Relaxed structures: Sc4PAsBi2

Biaxial strain was applied to Sc4PAsBi2 in the (010) plane. Positive strain is tensile. Indices refer to the conventional cell of the ordered crystal (P2/m). On the hexagonal axes of the simpler crystal in which P and As aren't told apart, (010) is of the type {11-20}. The atoms and the rest of the lattice relaxed, so that the only stress is the imposed one.

Sc4PAsBi2 (P2/m), relaxed in PBEsol (VASP):
{"group": "P2/m", "cell": {"a": 6.753, "b": 3.907, "c": 7.134, "beta": 108.5}, "sites": [["As", "1f", 0, 0.5, 0.5], ["Bi", "1a", 0, 0, 0], ["Bi", "1e", 0.5, 0.5, 0], ["P", "1g", 0.5, 0, 0.5], ["Sc", "2m", 0.2439, 0, 0.7152], ["Sc", "2n", 0.2675, 0.5, 0.2879]]}

Sc4PAsBi2 (P2/m), relaxed in OFR2 (VASP):
{"group": "P2/m", "cell": {"a": 6.828, "b": 3.945, "c": 7.083, "beta": 108.8}, "sites": [["As", "1f", 0, 0.5, 0.5], ["Bi", "1a", 0, 0, 0], ["Bi", "1e", 0.5, 0.5, 0], ["P", "1g", 0.5, 0, 0.5], ["Sc", "2m", 0.244, 0, 0.7187], ["Sc", "2n", 0.2652, 0.5, 0.2835]]}

Sc4PAsBi2 (P2/m), -1% biaxial strain in the (010) plane, relaxed in r2SCAN (VASP):
{"group": "P2/m", "cell": {"a": 6.828, "b": 4.013, "c": 7.054, "beta": 108.86}, "sites": [["As", "1f", 0, 0.5, 0.5], ["Bi", "1a", 0, 0, 0], ["Bi", "1e", 0.5, 0.5, 0], ["P", "1g", 0.5, 0, 0.5], ["Sc", "2m", 0.2445, 0, 0.7193], ["Sc", "2n", 0.2647, 0.5, 0.2828]]}

Sc4PAsBi2 (P2/m), -1% biaxial strain in the (010) plane, relaxed in PBEsol (VASP):
{"group": "P2/m", "cell": {"a": 6.685, "b": 3.944, "c": 7.063, "beta": 108.5}, "sites": [["As", "1f", 0, 0.5, 0.5], ["Bi", "1a", 0, 0, 0], ["Bi", "1e", 0.5, 0.5, 0], ["P", "1g", 0.5, 0, 0.5], ["Sc", "2m", 0.2438, 0, 0.7157], ["Sc", "2n", 0.2671, 0.5, 0.2871]]}

Sc4PAsBi2 (P2/m), -1% biaxial strain in the (010) plane, relaxed in OFR2 (VASP):
{"group": "P2/m", "cell": {"a": 6.759, "b": 3.976, "c": 7.012, "beta": 108.8}, "sites": [["As", "1f", 0, 0.5, 0.5], ["Bi", "1a", 0, 0, 0], ["Bi", "1e", 0.5, 0.5, 0], ["P", "1g", 0.5, 0, 0.5], ["Sc", "2m", 0.2442, 0, 0.7189], ["Sc", "2n", 0.2648, 0.5, 0.2832]]}

Sc4PAsBi2 (P2/m), -2% biaxial strain in the (010) plane, relaxed in r2SCAN (VASP):
{"group": "P2/m", "cell": {"a": 6.759, "b": 4.043, "c": 6.982, "beta": 108.86}, "sites": [["As", "1f", 0, 0.5, 0.5], ["Bi", "1a", 0, 0, 0], ["Bi", "1e", 0.5, 0.5, 0], ["P", "1g", 0.5, 0, 0.5], ["Sc", "2m", 0.2446, 0, 0.7194], ["Sc", "2n", 0.2644, 0.5, 0.2827]]}

Sc4PAsBi2 (P2/m), -2% biaxial strain in the (010) plane, relaxed in PBEsol (VASP):
{"group": "P2/m", "cell": {"a": 6.618, "b": 3.979, "c": 6.991, "beta": 108.5}, "sites": [["As", "1f", 0, 0.5, 0.5], ["Bi", "1a", 0, 0, 0], ["Bi", "1e", 0.5, 0.5, 0], ["P", "1g", 0.5, 0, 0.5], ["Sc", "2m", 0.2437, 0, 0.7161], ["Sc", "2n", 0.2669, 0.5, 0.2866]]}

Sc4PAsBi2 (P2/m), -2% biaxial strain in the (010) plane, relaxed in OFR2 (VASP):
{"group": "P2/m", "cell": {"a": 6.691, "b": 4.006, "c": 6.941, "beta": 108.8}, "sites": [["As", "1f", 0, 0.5, 0.5], ["Bi", "1a", 0, 0, 0], ["Bi", "1e", 0.5, 0.5, 0], ["P", "1g", 0.5, 0, 0.5], ["Sc", "2m", 0.2443, 0, 0.719], ["Sc", "2n", 0.2646, 0.5, 0.283]]}

Sc4PAsBi2 (P2/m), -3% biaxial strain in the (010) plane, relaxed in r2SCAN (VASP):
{"group": "P2/m", "cell": {"a": 6.69, "b": 4.075, "c": 6.911, "beta": 108.86}, "sites": [["As", "1f", 0, 0.5, 0.5], ["Bi", "1a", 0, 0, 0], ["Bi", "1e", 0.5, 0.5, 0], ["P", "1g", 0.5, 0, 0.5], ["Sc", "2m", 0.2448, 0, 0.7195], ["Sc", "2n", 0.2642, 0.5, 0.2825]]}

Sc4PAsBi2 (P2/m), -3% biaxial strain in the (010) plane, relaxed in PBEsol (VASP):
{"group": "P2/m", "cell": {"a": 6.55, "b": 4.011, "c": 6.92, "beta": 108.5}, "sites": [["As", "1f", 0, 0.5, 0.5], ["Bi", "1a", 0, 0, 0], ["Bi", "1e", 0.5, 0.5, 0], ["P", "1g", 0.5, 0, 0.5], ["Sc", "2m", 0.2436, 0, 0.7164], ["Sc", "2n", 0.2669, 0.5, 0.2863]]}

Sc4PAsBi2 (P2/m), -3% biaxial strain in the (010) plane, relaxed in OFR2 (VASP):
{"group": "P2/m", "cell": {"a": 6.623, "b": 4.039, "c": 6.87, "beta": 108.8}, "sites": [["As", "1f", 0, 0.5, 0.5], ["Bi", "1a", 0, 0, 0], ["Bi", "1e", 0.5, 0.5, 0], ["P", "1g", 0.5, 0, 0.5], ["Sc", "2m", 0.2444, 0, 0.7191], ["Sc", "2n", 0.2645, 0.5, 0.2828]]}

Sc4PAsBi2 (P2/m), -3% biaxial strain in the (010) plane, other dimensions held, relaxed in r2SCAN (VASP):
{"group": "P2/m", "cell": {"a": 6.69, "b": 3.985, "c": 6.911, "beta": 108.86}, "sites": [["As", "1f", 0, 0.5, 0.5], ["Bi", "1a", 0, 0, 0], ["Bi", "1e", 0.5, 0.5, 0], ["P", "1g", 0.5, 0, 0.5], ["Sc", "2m", 0.2444, 0, 0.7194], ["Sc", "2n", 0.2647, 0.5, 0.2828]]}

Sc4PAsBi2 (P2/m), -3% biaxial strain in the (010) plane, other dimensions held, relaxed in PBEsol (VASP):
{"group": "P2/m", "cell": {"a": 6.55, "b": 3.906, "c": 6.92, "beta": 108.5}, "sites": [["As", "1f", 0, 0.5, 0.5], ["Bi", "1a", 0, 0, 0], ["Bi", "1e", 0.5, 0.5, 0], ["P", "1g", 0.5, 0, 0.5], ["Sc", "2m", 0.2437, 0, 0.7164], ["Sc", "2n", 0.2669, 0.5, 0.2864]]}

Sc4PAsBi2 (P2/m), -3% biaxial strain in the (010) plane, other dimensions held, relaxed in OFR2 (VASP):
{"group": "P2/m", "cell": {"a": 6.623, "b": 3.945, "c": 6.87, "beta": 108.8}, "sites": [["As", "1f", 0, 0.5, 0.5], ["Bi", "1a", 0, 0, 0], ["Bi", "1e", 0.5, 0.5, 0], ["P", "1g", 0.5, 0, 0.5], ["Sc", "2m", 0.2442, 0, 0.7191], ["Sc", "2n", 0.2648, 0.5, 0.283]]}
